Relaxed structures: Pt3Sn

Films of Pt3Sn with (311) faces were cut to different thicknesses. Each has the bulk's composition, and bare surfaces. The in-plane lattice was held at the bulk's, and all atoms relaxed.

The (311) surface of Pt3Sn (Pm-3m), 3.6 Å film, relaxed in r2SCAN:
12
Lattice="5.6924 0 0 -2.8462 9.4398 0 0 0 15.4159" pbc="T T F"
Sn 0 7.214 6.149
Pt 2.846 7.221 6.343
Pt 1.359 2.181 7.029
Pt 4.333 2.181 7.029
Pt 0 4.291 7.708
Sn 2.846 4.291 7.708
Pt -1.423 9.011 7.708
Pt 1.423 9.011 7.708
Pt -1.359 6.401 8.387
Pt 1.359 6.401 8.387
Pt 2.846 1.36 9.073
Sn 0 1.367 9.267

The (311) surface of Pt3Sn (Pm-3m), 3.6 Å film, relaxed in PBEsol:
12
Lattice="5.6657 0 0 -2.8328 9.3955 0 0 0 15.4159" pbc="T T F"
Sn 0 7.119 6.192
Pt 2.833 7.14 6.405
Pt 1.35 2.168 6.967
Pt 4.315 2.168 6.967
Pt 0 4.271 7.708
Sn 2.833 4.271 7.708
Pt -1.416 8.968 7.708
Pt 1.416 8.968 7.708
Pt -1.35 6.373 8.449
Pt 1.35 6.373 8.449
Pt 2.833 1.401 9.011
Sn 0 1.422 9.224

The (311) surface of Pt3Sn (Pm-3m), 4.8 Å film, relaxed in r2SCAN:
16
Lattice="5.6924 0 0 -2.8462 9.4398 0 0 0 16.6238" pbc="T T F"
Sn 0 7.077 6.378
Pt 2.846 6.902 6.686
Pt 1.302 2.119 7.082
Pt 4.39 2.119 7.082
Sn 2.846 4.29 7.072
Pt 0 4.575 7.393
Pt -1.379 9.002 7.702
Pt 1.379 9.002 7.702
Pt -1.379 6.445 8.921
Pt 1.379 6.445 8.921
Pt 2.846 1.432 9.231
Pt 1.544 3.888 9.542
Pt 4.148 3.888 9.542
Sn 0 1.717 9.552
Pt 2.846 8.545 9.938
Sn 0 8.37 10.246

The (311) surface of Pt3Sn (Pm-3m), 4.8 Å film, relaxed in PBEsol:
16
Lattice="5.6657 0 0 -2.8328 9.3955 0 0 0 16.6238" pbc="T T F"
Sn 0 7.069 6.378
Pt 2.833 6.931 6.681
Sn 2.833 4.317 7.018
Pt 1.303 2.132 7.134
Pt 4.363 2.132 7.134
Pt 0 4.557 7.359
Pt -1.377 8.981 7.73
Pt 1.377 8.981 7.73
Pt -1.377 6.394 8.894
Pt 1.377 6.394 8.894
Pt 2.833 1.422 9.265
Pt 1.53 3.847 9.49
Pt 4.135 3.847 9.49
Sn 0 1.662 9.606
Pt 2.833 8.443 9.943
Sn 0 8.305 10.245

The (311) surface of Pt3Sn (Pm-3m), 6.0 Å film, relaxed in r2SCAN:
20
Lattice="5.6924 0 0 -2.8462 9.4398 0 0 0 17.8317" pbc="T T F"
Sn 0 7.082 6.457
Pt 1.366 2.25 6.724
Pt 4.327 2.25 6.724
Pt 2.846 7.031 6.73
Sn 2.846 4.383 7.395
Pt 0 4.562 7.404
Pt -1.389 9.088 7.777
Pt 1.389 9.088 7.777
Sn 0 1.716 8.916
Pt 2.846 1.716 8.916
Pt -1.423 6.436 8.916
Pt 1.423 6.436 8.916
Pt 1.457 3.784 10.054
Pt 4.235 3.784 10.054
Pt 2.846 8.311 10.428
Sn 0 8.489 10.436
Pt 1.366 1.183 11.108
Pt 4.327 1.183 11.108
Pt 0 5.841 11.102
Sn 2.846 5.79 11.374

The (311) surface of Pt3Sn (Pm-3m), 6.0 Å film, relaxed in PBEsol:
20
Lattice="5.6657 0 0 -2.8328 9.3955 0 0 0 17.8317" pbc="T T F"
Sn 0 7.012 6.474
Pt 1.365 2.2 6.725
Pt 4.301 2.2 6.725
Pt 2.833 6.995 6.737
Sn 2.833 4.355 7.37
Pt 0 4.489 7.475
Pt -1.379 9.023 7.815
Pt 1.379 9.023 7.815
Sn 0 1.708 8.916
Pt 2.833 1.708 8.916
Pt -1.416 6.406 8.916
Pt 1.416 6.406 8.916
Pt 1.454 3.789 10.017
Pt 4.212 3.789 10.017
Pt 2.833 8.323 10.357
Sn 0 8.457 10.462
Pt 1.365 1.216 11.107
Pt 4.301 1.216 11.107
Pt 0 5.817 11.095
Sn 2.833 5.8 11.358

The (311) surface of Pt3Sn (Pm-3m), 7.2 Å film, relaxed in r2SCAN:
24
Lattice="5.6924 0 0 -2.8462 9.4398 0 0 0 19.0396" pbc="T T F"
Sn 0 6.985 6.51
Pt 1.34 2.177 6.77
Pt 4.353 2.177 6.77
Pt 2.846 6.836 6.827
Sn 2.846 4.253 7.382
Pt 0 4.542 7.583
Pt -1.412 9.03 7.591
Pt 1.412 9.03 7.591
Pt 2.846 1.578 9.005
Sn 0 1.735 9.037
Pt -1.434 6.449 9.108
Pt 1.434 6.449 9.108
Pt 1.434 3.849 9.931
Pt 4.259 3.849 9.931
Sn 0 8.563 10.003
Pt 2.846 8.72 10.035
Pt 1.412 1.268 11.449
Pt 4.281 1.268 11.449
Pt 0 5.756 11.456
Sn 2.846 6.045 11.657
Pt 2.846 3.462 12.212
Pt -1.34 8.121 12.27
Pt 1.34 8.121 12.27
Sn 0 3.313 12.53

The (311) surface of Pt3Sn (Pm-3m), 7.2 Å film, relaxed in PBEsol:
24
Lattice="5.6657 0 0 -2.8328 9.3955 0 0 0 19.0396" pbc="T T F"
Sn 0 6.954 6.531
Pt 1.338 2.195 6.789
Pt 4.328 2.195 6.789
Pt 2.833 6.864 6.834
Sn 2.833 4.281 7.384
Pt 0 4.505 7.612
Pt -1.403 9.021 7.611
Pt 1.403 9.021 7.611
Pt 2.833 1.61 9.009
Sn 0 1.718 9.048
Pt -1.426 6.414 9.091
Pt 1.426 6.414 9.091
Pt 1.426 3.836 9.949
Pt 4.239 3.836 9.949
Sn 0 8.532 9.992
Pt 2.833 8.64 10.031
Pt 1.403 1.229 11.429
Pt 4.263 1.229 11.429
Pt 0 5.745 11.427
Sn 2.833 5.968 11.656
Pt 2.833 3.386 12.205
Pt -1.338 8.055 12.25
Pt 1.338 8.055 12.25
Sn 0 3.295 12.509
